Relaxed structures: SnSiC2

In SnSiC2, every Sn atom was replaced by Ge or Pb. Each began in the structure of SnSiC2, and the atoms and the lattice relaxed within its symmetry.

SnSiC2 (P3m1), relaxed in PBE (VASP):
{"group": "P3m1", "cell": {"a": 3.348, "c": 11.022}, "sites": [["C", "1a", 0, 0, 0.7498], ["C", "1b", "1/3", "2/3", 0.5274], ["C", "1b", "1/3", "2/3", 0.9752], ["C", "1c", "2/3", "1/3", 0.2536], ["Si", "1a", 0, 0, 0.9227], ["Si", "1b", "1/3", "2/3", 0.6961], ["Sn", "1b", "1/3", "2/3", 0.1768], ["Sn", "1c", "2/3", "1/3", 0.4504]]}

GeSiC2 (P3m1), relaxed in PBE (VASP):
{"group": "P3m1", "cell": {"a": 3.172, "c": 10.399}, "sites": [["C", "1a", 0, 0, 0.7494], ["C", "1b", "1/3", "2/3", 0.5095], ["C", "1b", "1/3", "2/3", 0.9916], ["C", "1c", "2/3", "1/3", 0.2506], ["Ge", "1b", "1/3", "2/3", 0.1846], ["Ge", "1c", "2/3", "1/3", 0.4425], ["Si", "1a", 0, 0, 0.933], ["Si", "1b", "1/3", "2/3", 0.6908]]}

PbSiC2 (P3m1), relaxed in PBE (VASP):
{"group": "P3m1", "cell": {"a": 3.42, "c": 11.376}, "sites": [["C", "1a", 0, 0, 0.7506], ["C", "1b", "1/3", "2/3", 0.5368], ["C", "1b", "1/3", "2/3", 0.9664], ["C", "1c", "2/3", "1/3", 0.2554], ["Pb", "1b", "1/3", "2/3", 0.1722], ["Pb", "1c", "2/3", "1/3", 0.4534], ["Si", "1a", 0, 0, 0.9181], ["Si", "1b", "1/3", "2/3", 0.699]]}

PbSiC2 (P3m1), held on the lattice of SnSiC2, relaxed in PBE (VASP):
{"group": "P3m1", "cell": {"a": 3.348, "c": 11.022}, "sites": [["C", "1a", 0, 0, 0.7501], ["C", "1b", "1/3", "2/3", 0.5365], ["C", "1b", "1/3", "2/3", 0.9665], ["C", "1c", "2/3", "1/3", 0.2553], ["Pb", "1b", "1/3", "2/3", 0.1712], ["Pb", "1c", "2/3", "1/3", 0.4528], ["Si", "1a", 0, 0, 0.9191], ["Si", "1b", "1/3", "2/3", 0.7005]]}
